Relaxed structures: Zr2Rh2Ag

Films of Zr2Rh2Ag with (100) faces were cut to different thicknesses. Each has the bulk's composition, and bare surfaces. Indices refer to the conventional cell of the ordered crystal (P4/mbm). The in-plane lattice was held at the bulk's, and all atoms relaxed.

Zr2Rh2Ag (P4/mbm), relaxed in r2SCAN+SOC:
{"group": "P4/mbm", "cell": {"a": 7.533, "c": 3.198}, "sites": [["Ag", "2b", 0, 0, 0.5], ["Rh", "4h", 0.1359, 0.3641, 0.5], ["Zr", "4g", 0.1631, 0.6631, 0]]}

The (100) surface of Zr2Rh2Ag (P4/mbm), 3.7 Å film, relaxed in r2SCAN:
5
Lattice="7.5316 0 0 0 3.1984 0 0 0 15.447" pbc="T T F"
Rh 2.644 1.599 6.52
Zr 5.03 0 7.006
Ag 0 1.599 7.723
Zr 2.502 0 8.44
Rh 4.887 1.599 8.927

The (100) surface of Zr2Rh2Ag (P4/mbm), 3.7 Å film, relaxed in PBEsol:
5
Lattice="7.4564 0 0 0 3.1811 0 0 0 15.447" pbc="T T F"
Rh 2.614 1.591 6.539
Zr 4.982 0 6.993
Ag 0 1.591 7.723
Zr 2.474 0 8.454
Rh 4.842 1.591 8.908

The (100) surface of Zr2Rh2Ag (P4/mbm), 3.7 Å film, relaxed in r2SCAN+SOC:
5
Lattice="7.5325 0 0 0 3.1983 0 0 0 15.447" pbc="T T F"
Rh 2.646 1.599 6.524
Zr 5.03 0 7.001
Ag 0 1.599 7.723
Zr 2.503 0 8.446
Rh 4.887 1.599 8.923

The (100) surface of Zr2Rh2Ag (P4/mbm), 7.5 Å film, relaxed in r2SCAN:
10
Lattice="7.5316 0 0 0 3.1984 0 0 0 19.1751" pbc="T T F"
Zr 4.967 0 6.668
Rh 2.858 1.599 6.661
Ag 7.507 1.599 7.696
Zr 2.502 0 8.834
Rh 4.761 1.599 8.766
Zr 6.268 0 10.341
Rh 0.995 1.599 10.409
Ag 3.741 1.599 11.479
Zr 1.201 0 12.507
Rh 6.623 1.599 12.514

The (100) surface of Zr2Rh2Ag (P4/mbm), 7.5 Å film, relaxed in PBEsol:
10
Lattice="7.4564 0 0 0 3.1811 0 0 0 19.1751" pbc="T T F"
Zr 4.911 0 6.676
Rh 2.813 1.591 6.691
Ag 7.441 1.591 7.741
Rh 4.723 1.591 8.753
Zr 2.48 0 8.855
Zr 6.209 0 10.32
Rh 0.995 1.591 10.423
Ag 3.713 1.591 11.434
Zr 1.183 0 12.499
Rh 6.542 1.591 12.484

The (100) surface of Zr2Rh2Ag (P4/mbm), 7.5 Å film, relaxed in r2SCAN+SOC:
10
Lattice="7.5325 0 0 0 3.1983 0 0 0 19.1751" pbc="T T F"
Zr 4.965 0 6.667
Rh 2.855 1.599 6.662
Ag 7.509 1.599 7.701
Zr 2.505 0 8.838
Rh 4.763 1.599 8.764
Zr 6.271 0 10.337
Rh 0.997 1.599 10.412
Ag 3.743 1.599 11.474
Zr 1.199 0 12.508
Rh 6.622 1.599 12.513

The (100) surface of Zr2Rh2Ag (P4/mbm), 11.2 Å film, relaxed in r2SCAN:
15
Lattice="7.5316 0 0 0 3.1984 0 0 0 22.9033" pbc="T T F"
Rh 2.788 1.599 6.62
Zr 4.889 0 6.659
Ag 7.446 1.599 7.652
Zr 2.383 0 8.786
Rh 4.674 1.599 8.752
Zr 6.347 0 10.169
Rh 1.024 1.599 10.433
Ag 3.766 1.599 11.452
Rh 6.507 1.599 12.47
Zr 1.184 0 12.734
Zr 5.149 0 14.117
Rh 2.858 1.599 14.152
Ag 0.086 1.599 15.252
Zr 2.643 0 16.244
Rh 4.743 1.599 16.283

The (100) surface of Zr2Rh2Ag (P4/mbm), 11.2 Å film, relaxed in PBEsol:
15
Lattice="7.4564 0 0 0 3.1811 0 0 0 22.9033" pbc="T T F"
Zr 4.852 0 6.707
Rh 2.758 1.591 6.664
Ag 7.361 1.591 7.716
Zr 2.335 0 8.806
Rh 4.61 1.591 8.78
Zr 6.274 0 10.175
Rh 1.025 1.591 10.462
Ag 3.728 1.591 11.452
Rh 6.431 1.591 12.441
Zr 1.183 0 12.728
Zr 5.121 0 14.097
Rh 2.846 1.591 14.123
Ag 0.095 1.591 15.187
Zr 2.604 0 16.196
Rh 4.699 1.591 16.239

The (100) surface of Zr2Rh2Ag (P4/mbm), 11.2 Å film, relaxed in r2SCAN+SOC:
15
Lattice="7.5325 0 0 0 3.1983 0 0 0 22.9033" pbc="T T F"
Rh 2.786 1.599 6.623
Zr 4.888 0 6.66
Ag 7.446 1.599 7.658
Zr 2.384 0 8.79
Rh 4.675 1.599 8.751
Zr 6.346 0 10.17
Rh 1.027 1.599 10.438
Ag 3.766 1.599 11.452
Rh 6.506 1.599 12.466
Zr 1.186 0 12.733
Zr 5.149 0 14.113
Rh 2.857 1.599 14.152
Ag 0.087 1.599 15.245
Zr 2.644 0 16.243
Rh 4.746 1.599 16.28
